Relaxed structures from a DFT study of interstitial Li in ZnInGaO4 (R3m); ordered model

They can include metastable forms, forms that only their symmetry keeps from distorting, and reference structures, such as a clean host or a free molecule. Many lattices were held, and may come from another functional.

A supercell with the defect (9 Ga, 9 In, 1 Li, 36 O and 9 Zn atoms, charge +1), relaxed in r2SCAN:
64
Lattice="-4.9757 -8.6182 0 -9.9514 0 0 3.3171 -3.8303 -8.603" pbc="T T T"
Zn -6.75 -9.64 -8.531
Zn -3.204 -9.632 -8.525
Zn -4.971 -6.574 -8.526
O -4.977 -10.493 -8.086
O -6.603 -7.679 -8.085
O -3.351 -7.678 -8.081
O 0.006 -7.654 -8.058
O -1.652 -4.782 -8.058
O -8.351 -10.565 -8.017
O -1.601 -10.567 -8.025
O 1.656 -4.787 -8.049
O -4.979 -4.718 -8.025
Ga -11.596 -10.535 -6.052
Ga -4.976 -10.523 -6.095
O -9.955 -9.568 -6.064
O -6.647 -9.583 -6.119
O -3.307 -9.582 -6.133
Ga -9.959 -7.659 -6.089
Ga -6.626 -7.665 -6.095
Ga -3.322 -7.663 -6.07
O -8.286 -6.715 -6.089
O -4.976 -6.69 -6.133
O -1.671 -6.71 -6.125
Ga -8.296 -4.789 -6.09
Ga -4.971 -4.774 -6.052
Ga -1.661 -4.794 -6.089
O -3.313 -3.837 -6.064
O -0.007 -3.817 -6.09
Ga -8.311 -10.543 -6.042
O -6.635 -3.83 -6.043
O -9.978 -7.65 -4.124
O -6.604 -7.662 -4.133
O -3.326 -7.664 -4.121
O -8.3 -4.791 -4.135
O -4.966 -4.813 -4.105
O -1.664 -4.814 -4.124
O -6.652 -1.892 -4.105
O -3.317 -1.914 -4.107
O 0.013 -1.887 -4.133
In -8.291 -6.738 -3.14
In -9.982 -3.81 -3.14
In -6.605 -3.812 -3.126
In -13.272 -9.576 -3.023
In -9.95 -9.57 -3.033
In -6.633 -9.574 -3.041
In -11.608 -6.7 -3.034
In -4.979 -6.704 -3.023
In -3.313 -3.83 -3.033
O -11.611 -8.611 -1.978
O -8.287 -8.604 -2
O -4.976 -8.617 -1.977
O -3.313 -5.748 -1.978
O -4.979 -2.873 -1.995
O -1.644 -2.872 -2
O -9.873 -5.698 -1.946
O -6.711 -5.701 -1.947
O -8.295 -2.959 -1.947
Li -8.301 -4.792 -1.175
Zn -11.595 -8.621 -0.012
Zn -8.292 -8.601 -0.028
Zn -4.989 -8.623 -0.014
Zn -3.314 -5.727 -0.012
Zn -4.987 -2.877 -0.019
Zn -1.645 -2.877 -0.028

A supercell with the defect (25 Ga, 25 In, 1 Li, 100 O and 25 Zn atoms, charge +1), relaxed in r2SCAN:
176
Lattice="-8.2929 -4.7879 8.603 0 9.5758 8.603 -8.2929 4.7879 -8.603" pbc="T T T"
Ga -9.952 3.83 -6.082
Ga -6.636 3.82 -6.081
O -8.29 4.79 -6.054
Ga -8.303 6.707 -6.081
O -9.951 3.83 -4.121
O -6.626 3.808 -4.114
O -8.308 6.721 -4.113
In -9.952 1.877 -3.125
In -3.316 1.913 -3.058
In -11.643 4.807 -3.125
In -8.26 4.807 -3.125
In -8.294 10.535 -3.058
In -13.266 1.917 -3.021
In -6.638 1.917 -3.022
In -4.964 4.787 -3.042
In -9.952 7.657 -3.022
In -6.63 7.671 -3.042
O -4.98 2.872 -1.982
O -6.634 5.746 -1.998
O -8.295 8.615 -1.982
O -11.532 2.918 -1.935
O -8.371 2.918 -1.935
O -9.951 5.655 -1.935
Li -9.951 3.83 -1.139
Zn -9.951 0.015 -0.022
Zn -4.93 2.876 -0.014
Zn -13.256 5.738 -0.022
Zn -6.645 5.739 -0.022
Zn -8.267 8.656 -0.014
Zn -11.738 2.799 0.085
Zn -8.161 2.799 0.084
Zn -9.949 5.897 0.084
O -9.95 1.962 0.516
O -11.569 4.766 0.516
O -8.331 4.766 0.516
O -4.983 4.784 0.549
O -6.641 7.657 0.549
O -13.35 1.868 0.572
O -6.551 1.866 0.572
O -3.3 1.901 0.557
O -9.952 7.757 0.572
O -8.297 10.555 0.557
Ga -11.608 -0.956 2.524
Ga -8.295 -0.957 2.524
Ga -4.974 -0.969 2.523
O -13.276 -0.014 2.524
O -9.951 0.014 2.485
O -6.628 -0.015 2.525
O -3.321 0.001 2.549
Ga -9.951 1.921 2.516
Ga -3.307 1.918 2.522
O -14.943 2.873 2.524
O -11.632 2.86 2.462
O -8.27 2.86 2.462
O -4.96 2.873 2.524
O -1.659 2.876 2.511
Ga -14.925 4.789 2.524
Ga -11.604 4.786 2.516
Ga -8.297 4.786 2.517
Ga -4.977 4.788 2.524
Ga -1.659 4.789 2.529
O -13.256 5.738 2.485
O -6.646 5.739 2.486
O -3.32 5.743 2.508
O -9.951 5.772 2.462
Ga -13.269 7.659 2.524
Ga -6.634 7.659 2.524
Ga -3.318 7.66 2.522
O -11.619 8.631 2.525
O -8.285 8.632 2.524
O -4.979 8.617 2.508
Ga -11.619 10.541 2.523
Ga -8.285 10.541 2.522
Ga -4.975 10.533 2.529
O -9.952 11.487 2.549
O -6.632 11.489 2.511
Ga -13.3 1.897 2.551
Ga -6.602 1.896 2.552
Ga -9.952 7.698 2.552
O -11.604 -0.953 4.478
O -8.3 -0.954 4.479
O -4.985 -0.98 4.49
O -13.267 1.916 4.487
O -9.951 1.929 4.464
O -6.635 1.915 4.488
O -3.302 1.933 4.49
O -14.92 4.791 4.478
O -11.598 4.781 4.464
O -8.305 4.781 4.464
O -4.983 4.791 4.478
O -1.659 4.782 4.484
O -13.268 7.653 4.479
O -9.952 7.66 4.488
O -6.635 7.653 4.478
O -3.317 7.66 4.474
O -11.634 10.537 4.49
O -8.27 10.537 4.49
O -4.981 10.536 4.484
In -8.295 -2.875 5.545
In -3.317 5.748 5.544
In -14.93 8.617 5.545
In -4.974 8.617 5.544
In -1.659 8.618 5.544
In -9.952 0.003 5.553
In -6.646 -0.001 5.562
In -11.606 2.875 5.563
In -8.297 2.875 5.563
In -4.981 2.883 5.561
In -13.266 5.744 5.553
In -9.952 5.741 5.563
In -6.638 5.744 5.553
In -11.617 8.609 5.562
In -8.287 8.609 5.561
O -9.952 -1.917 6.612
O -6.631 -1.916 6.621
O -11.604 0.96 6.618
O -8.299 0.96 6.619
O -4.976 0.957 6.605
O -13.264 3.834 6.618
O -9.952 3.83 6.621
O -6.639 3.834 6.618
O -3.315 3.827 6.621
O -14.929 6.703 6.612
O -11.611 6.697 6.618
O -8.292 6.697 6.618
O -4.975 6.703 6.612
O -1.659 6.704 6.61
O -13.268 9.579 6.621
O -9.952 9.576 6.605
O -6.636 9.579 6.621
O -3.317 9.575 6.61
Zn -9.951 -1.911 8.582
Zn -6.679 -1.911 8.59
Zn -11.609 0.958 8.595
Zn -8.293 0.957 8.595
Zn -13.267 3.831 8.595
Zn -9.952 3.83 8.597
Zn -6.636 3.83 8.595
Zn -3.344 3.868 8.589
Zn -14.924 6.701 8.582
Zn -11.61 6.703 8.595
Zn -8.294 6.702 8.595
Zn -4.981 6.7 8.582
Zn -1.66 6.709 8.576
Zn -13.288 9.535 8.59
Zn -6.615 9.534 8.589
Zn -3.313 9.571 8.576
O -8.31 -2.887 9.16
O -9.951 -0.002 9.158
O -6.626 -0.004 9.153
O -11.613 2.871 9.154
O -8.291 2.871 9.155
O -4.969 2.868 9.153
O -13.271 5.747 9.157
O -9.952 5.748 9.155
O -6.634 5.746 9.158
O -3.315 5.767 9.161
O -14.948 8.611 9.16
O -11.609 8.627 9.153
O -8.294 8.626 9.153
O -4.956 8.609 9.161
O -1.659 8.618 9.169
O -8.29 0.955 11.111
Ga -8.293 2.872 11.125
O -9.952 3.83 11.106
O -6.632 3.829 11.111
Ga -9.952 5.745 11.125
Ga -6.636 5.744 11.133
O -11.611 6.707 11.111
O -8.293 6.706 11.111
O -4.98 6.701 11.115
O -8.294 2.872 13.077
O -9.952 5.745 13.077
O -6.631 5.748 13.087
O -8.295 4.787 15.213
Zn -8.3 4.784 17.179

A supercell with the defect (9 Ga, 9 In, 1 Li, 36 O and 9 Zn atoms, charge +1), relaxed in HSE06:
64
Lattice="-4.9688 -8.6062 0 -9.9376 0 0 3.3125 -3.825 -8.6122" pbc="T T T"
Zn -6.73 -9.621 -8.546
Zn -3.211 -9.614 -8.541
Zn -4.964 -6.58 -8.541
O -4.97 -10.485 -8.086
O -6.599 -7.666 -8.086
O -3.341 -7.665 -8.083
O 0.005 -7.646 -8.062
O -1.651 -4.777 -8.062
O 1.654 -4.781 -8.052
O -8.332 -10.547 -8.022
O -1.607 -10.549 -8.031
O -4.971 -4.722 -8.031
Ga -11.582 -10.521 -6.06
Ga -4.969 -10.511 -6.098
O -9.943 -9.557 -6.069
O -6.635 -9.569 -6.118
O -3.304 -9.569 -6.132
Ga -9.946 -7.651 -6.097
Ga -6.618 -7.655 -6.097
Ga -3.316 -7.653 -6.074
O -8.276 -6.707 -6.089
O -4.97 -6.685 -6.132
O -1.668 -6.701 -6.123
Ga -8.285 -4.784 -6.096
Ga -4.965 -4.771 -6.06
Ga -1.661 -4.789 -6.097
O -3.31 -3.833 -6.069
O -0.008 -3.815 -6.089
Ga -8.298 -10.529 -6.049
O -6.625 -3.826 -6.049
O -6.596 -7.652 -4.134
O -3.321 -7.655 -4.125
O -9.963 -7.642 -4.128
O -8.288 -4.785 -4.14
O -4.96 -4.809 -4.111
O -1.662 -4.808 -4.128
O -6.644 -1.892 -4.111
O -3.312 -1.913 -4.114
O 0.013 -1.887 -4.135
In -8.281 -6.732 -3.154
In -9.97 -3.805 -3.154
In -6.624 -9.562 -3.052
In -6.594 -3.808 -3.141
In -13.253 -9.563 -3.036
In -9.936 -9.559 -3.046
In -11.593 -6.694 -3.049
In -4.971 -6.697 -3.036
In -3.308 -3.826 -3.046
O -11.595 -8.601 -1.996
O -8.275 -8.595 -2.018
O -4.968 -8.606 -1.994
O -9.857 -5.69 -1.963
O -6.704 -5.693 -1.964
O -3.308 -5.742 -1.996
O -8.282 -2.96 -1.964
O -4.971 -2.87 -2.014
O -1.644 -2.869 -2.018
Li -8.288 -4.787 -1.234
Zn -11.583 -8.609 -0.02
Zn -8.281 -8.593 -0.038
Zn -4.979 -8.611 -0.021
Zn -3.31 -5.725 -0.02
Zn -4.978 -2.873 -0.03
Zn -1.646 -2.873 -0.037

A supercell with the defect (9 Ga, 9 In, 1 Li, 36 O and 9 Zn atoms, charge +1), relaxed in PBEsol:
64
Lattice="-4.9748 -8.6167 0 -9.9497 0 0 3.3166 -3.8296 -8.5971" pbc="T T T"
Zn -6.75 -9.639 -8.528
Zn -3.204 -9.63 -8.523
Zn -4.969 -6.576 -8.523
O -4.977 -10.494 -8.086
O -6.604 -7.677 -8.086
O -3.348 -7.676 -8.082
O 0.006 -7.653 -8.059
O -1.651 -4.783 -8.059
O -8.351 -10.564 -8.018
O -1.601 -10.567 -8.026
O 1.654 -4.788 -8.049
O -4.978 -4.719 -8.026
Ga -11.595 -10.535 -6.051
Ga -4.975 -10.523 -6.094
O -9.954 -9.568 -6.065
O -6.646 -9.583 -6.122
O -3.306 -9.582 -6.136
Ga -9.957 -7.659 -6.09
Ga -6.626 -7.665 -6.094
Ga -3.321 -7.663 -6.069
O -8.285 -6.715 -6.088
O -4.975 -6.691 -6.135
O -1.67 -6.71 -6.127
Ga -8.295 -4.79 -6.089
Ga -4.971 -4.775 -6.051
Ga -1.661 -4.795 -6.09
O -3.313 -3.838 -6.066
O -0.007 -3.819 -6.088
Ga -8.31 -10.543 -6.041
O -6.634 -3.832 -6.042
O -9.976 -7.652 -4.124
O -6.603 -7.663 -4.132
O -3.325 -7.665 -4.119
O -8.299 -4.791 -4.132
O -4.964 -4.814 -4.105
O -1.665 -4.814 -4.124
O -6.651 -1.892 -4.104
O -3.317 -1.915 -4.106
O 0.012 -1.887 -4.132
In -8.29 -6.739 -3.142
In -9.982 -3.81 -3.142
In -6.603 -3.813 -3.126
In -13.27 -9.576 -3.023
In -9.948 -9.57 -3.034
In -6.632 -9.574 -3.042
In -11.606 -6.701 -3.035
In -4.978 -6.705 -3.023
In -3.312 -3.831 -3.034
O -11.609 -8.612 -1.98
O -8.285 -8.604 -2.002
O -4.976 -8.618 -1.979
O -3.312 -5.748 -1.98
O -4.977 -2.874 -1.997
O -1.644 -2.873 -2.002
O -9.876 -5.701 -1.949
O -6.705 -5.704 -1.95
O -8.293 -2.956 -1.95
Li -8.3 -4.794 -1.186
Zn -11.593 -8.622 -0.016
Zn -8.291 -8.6 -0.032
Zn -3.315 -5.726 -0.016
Zn -4.986 -2.877 -0.023
Zn -1.646 -2.877 -0.032
Zn -0.015 -0.007 -0.018
